Relaxed structures: Pb3Hg2S2Te3

A uniaxial stress strained Pb3Hg2S2Te3 along [010]. Positive strain is tensile. Indices refer to the conventional cell of the ordered crystal (Cm). The atoms and the rest of the lattice relaxed, so that the only stress is the imposed one.

Pb3Hg2S2Te3 (Cm), relaxed in PBEsol (GPAW):
{"group": "Cm", "cell": {"a": 14.957, "b": 4.305, "c": 10.316, "beta": 121.34}, "sites": [["Hg", "2a", 0.0818, 0.5, 0.8884], ["Hg", "2a", 0.4851, 0.5, 0.4995], ["Pb", "2a", 0.2052, 0, 0.3055], ["Pb", "2a", 0.319, 0.5, 0.7137], ["Pb", "2a", 0.4184, 0, 0.082], ["S", "2a", 0.0193, 0, 0.0032], ["S", "2a", 0.3867, 0, 0.6157], ["Te", "2a", 0.102, 0.5, 0.4029], ["Te", "2a", 0.1614, 0, 0.7861], ["Te", "2a", 0.3212, 0.5, 0.203]]}

Pb3Hg2S2Te3 (Cm), -1.6% uniaxial strain along [010], relaxed in PBEsol (GPAW):
{"group": "Cm", "cell": {"a": 15.086, "b": 4.236, "c": 10.377, "beta": 121.64}, "sites": [["Hg", "2a", 0.0821, 0.5, 0.8909], ["Hg", "2a", 0.4845, 0.5, 0.5014], ["Pb", "2a", 0.2048, 0, 0.3053], ["Pb", "2a", 0.3187, 0.5, 0.7126], ["Pb", "2a", 0.418, 0, 0.0824], ["S", "2a", 0.0196, 0, 0.0016], ["S", "2a", 0.3864, 0, 0.6129], ["Te", "2a", 0.1019, 0.5, 0.4025], ["Te", "2a", 0.1613, 0, 0.7863], ["Te", "2a", 0.3226, 0.5, 0.2042]]}

Pb3Hg2S2Te3 (Cm), -0.8% uniaxial strain along [010], relaxed in PBEsol (GPAW):
{"group": "Cm", "cell": {"a": 15.022, "b": 4.27, "c": 10.346, "beta": 121.48}, "sites": [["Hg", "2a", 0.0152, 0, 0.4995], ["Hg", "2a", 0.4181, 0, 0.1103], ["Pb", "2a", 0.0818, 0.5, 0.9179], ["Pb", "2a", 0.1812, 0, 0.2869], ["Pb", "2a", 0.295, 0.5, 0.6946], ["S", "2a", 0.1134, 0.5, 0.3857], ["S", "2a", 0.4806, 0.5, 0.9977], ["Te", "2a", 0.178, 0, 0.7964], ["Te", "2a", 0.3386, 0.5, 0.2138], ["Te", "2a", 0.3981, 0, 0.5974]]}

Pb3Hg2S2Te3 (Cm), +0.8% uniaxial strain along [010], relaxed in PBEsol (GPAW):
{"group": "Cm", "cell": {"a": 14.902, "b": 4.339, "c": 10.288, "beta": 121.22}, "sites": [["Hg", "2a", 0.0813, 0.5, 0.8865], ["Hg", "2a", 0.486, 0.5, 0.4982], ["Pb", "2a", 0.2054, 0, 0.3055], ["Pb", "2a", 0.3192, 0.5, 0.7144], ["Pb", "2a", 0.4186, 0, 0.0819], ["S", "2a", 0.019, 0, 0.0042], ["S", "2a", 0.3866, 0, 0.6173], ["Te", "2a", 0.1021, 0.5, 0.4032], ["Te", "2a", 0.1613, 0, 0.7863], ["Te", "2a", 0.3205, 0.5, 0.2025]]}

Pb3Hg2S2Te3 (Cm), +1.6% uniaxial strain along [010], relaxed in PBEsol (GPAW):
{"group": "Cm", "cell": {"a": 14.841, "b": 4.373, "c": 10.262, "beta": 121.1}, "sites": [["Hg", "2a", 0.0814, 0.5, 0.8851], ["Hg", "2a", 0.4865, 0.5, 0.497], ["Pb", "2a", 0.2056, 0, 0.3056], ["Pb", "2a", 0.3195, 0.5, 0.715], ["Pb", "2a", 0.4188, 0, 0.0817], ["S", "2a", 0.0187, 0, 0.0052], ["S", "2a", 0.3868, 0, 0.6189], ["Te", "2a", 0.1021, 0.5, 0.4035], ["Te", "2a", 0.1612, 0, 0.7862], ["Te", "2a", 0.3195, 0.5, 0.2018]]}

Pb3Hg2S2Te3 (Cm), +1.6% uniaxial strain along [010], other dimensions held, relaxed in PBEsol (GPAW) (doubtful):
{"group": "Cm", "cell": {"a": 14.953, "b": 4.373, "c": 10.315, "beta": 121.34}, "sites": [["Hg", "2a", 0.0777, 0.5, 0.8808], ["Hg", "2a", 0.491, 0.5, 0.4951], ["Pb", "2a", 0.2067, 0, 0.3049], ["Pb", "2a", 0.3187, 0.5, 0.716], ["Pb", "2a", 0.4194, 0, 0.0821], ["S", "2a", 0.0183, 0, 0.0062], ["S", "2a", 0.3841, 0, 0.6202], ["Te", "2a", 0.1033, 0.5, 0.4026], ["Te", "2a", 0.1596, 0, 0.7882], ["Te", "2a", 0.3212, 0.5, 0.2038]]}
